Computed properties of W5Nb3 (P-4m2)

W5Nb3 was modelled from W5Mo3 (P-4m2; itself made from W by substitution) by replacing Mo by Nb.

We optimised the atoms and lattice with plane-wave r2SCAN in our DFT code, keeping the symmetry. For comparison we relaxed it with PBEsol (our DFT code).

Computing times, on virtual CPUs of a shared Intel Xeon server
Method | k-points | One run
r2SCAN (our DFT code) | 7×7×7 | 1.9 min on 1 CPU
PBEsol (our DFT code) | 7×7×7 | 62 s on 1 CPU
mBEEF (VASP) | 7×7×7 | not given
r2SCAN+SOC (our DFT code) | 7×7×7 | 2.5 min on 1 CPU
HSE06 (our DFT code) | 6×6×6 | 2 min on 4 CPUs
HISS (our DFT code) | 6×6×6 | 95 s on 4 CPUs
One run is the wall time to compute the 8-atom cell from scratch, at fixed geometry with those k-points, plus any analysis of its bands, orbitals and charges, which differs between methods.

The resistivity is only the part that phonons cause in a perfect, ordered crystal, by the Boltzmann equation with harmonic phonons and no thermal expansion. In tests, half of 74 compounds measured 1.1 to 2 times r2SCAN's value, or 1.2 to 2.1 times PBEsol's, in part from their defects. A quarter measured more, carbides often several times as much, and a few about a third less than was computed. Spin-orbit coupling is left out, and can matter with W: in tests with Ta, W, Re, Ir and Pt, leaving it out put the resistivity 4 to 36% low. With a mean free path under about 3 nm a real metal's resistivity begins to saturate. That is left out, and may be why PBEsol puts titanium's and vanadium's about 25% high. Vanadium's is 60% high in r2SCAN, which makes its coupling too strong. The mean over directions is the inverse of the mean conductivity, and is near a polycrystal's value.

The crystal is tetragonal (P-4m2). Its primitive cell in extended XYZ format, in Å:
8
Lattice="5.1433 0 0 0 5.1433 0 0 0 5.1277" pbc="T T T"
Nb 0 0 2.564
Nb 2.572 0 3.874
Nb 0 2.572 1.254
W 3.856 2.572 3.828
W 1.288 2.572 3.828
W 2.572 3.856 1.3
W 2.572 1.288 1.3
W 0 0 0

At 0 K, r2SCAN finds no imaginary vibration in a supercell of 64 atoms. In r2SCAN it is unstable against its elements.

Property | Method and value
Formation energy (eV/atom) | r2SCAN gives 0.170, PBEsol gives 0.160
Volume per atom (Å³) | r2SCAN gives 16.96, PBEsol gives 16.65
Resistivity from phonons at 300 K (mean over directions), in μΩ cm | r2SCAN gives 52.3, PBEsol gives 46.4
Bulk modulus (GPa) | PBEsol gives 257

It has no band gap in r2SCAN, and the states at the Fermi level are mainly W d and Nb d. It has none in HSE06 or HISS either.